Relaxed structures: SrCaCu2O4

The amount of Au in SrCaCu2O4 was varied, by putting it in place of one Cu atom in cells of 32 and 16 atoms. In each cell the atoms and the lattice relaxed.

SrCaCu2O4 (I4/mmm), relaxed in PBE (VASP):
{"group": "I4/mmm", "cell": {"a": 5.547, "c": 6.721}, "sites": [["Ca", "2a", 0, 0, 0], ["Cu", "4d", 0, 0.5, 0.25], ["O", "8f", 0.25, 0.25, 0.25], ["Sr", "2b", 0, 0, 0.5]]}

Au substituting for Cu in SrCaCu2O4 (I4/mmm), 12.5% Au, relaxed in PBE (VASP):
{"group": "I-42m", "cell": {"a": 7.928, "c": 13.418}, "sites": [["Au", "2a", 0, 0, 0], ["Ca", "8i", 0.2444, 0.2444, 0.3726], ["Cu", "2b", 0, 0, 0.5], ["Cu", "4c", 0, 0.5, 0], ["Cu", "4d", 0, 0.5, 0.25], ["Cu", "4e", 0, 0, 0.2477], ["O", "8f", 0, 0.2589, 0], ["O", "8g", 0, 0.2478, 0.5], ["O", "16j", 0.0007, 0.25, 0.25], ["Sr", "8i", 0.2471, 0.2471, 0.6257]]}

Au substituting for Cu in SrCaCu2O4 (I4/mmm), 25% Au, relaxed in PBE (VASP) (doubtful):
{"group": "P-4m2", "cell": {"a": 5.658, "c": 6.708}, "sites": [["Au", "1c", 0.5, 0.5, 0.5], ["Ca", "2g", 0, 0.5, 0.239], ["Cu", "1a", 0, 0, 0], ["Cu", "1b", 0.5, 0.5, 0], ["Cu", "1d", 0, 0, 0.5], ["O", "4h", 0.2499, 0.2499, 0], ["O", "4i", 0.2428, 0.2428, 0.5], ["Sr", "2g", 0, 0.5, 0.7524]]}
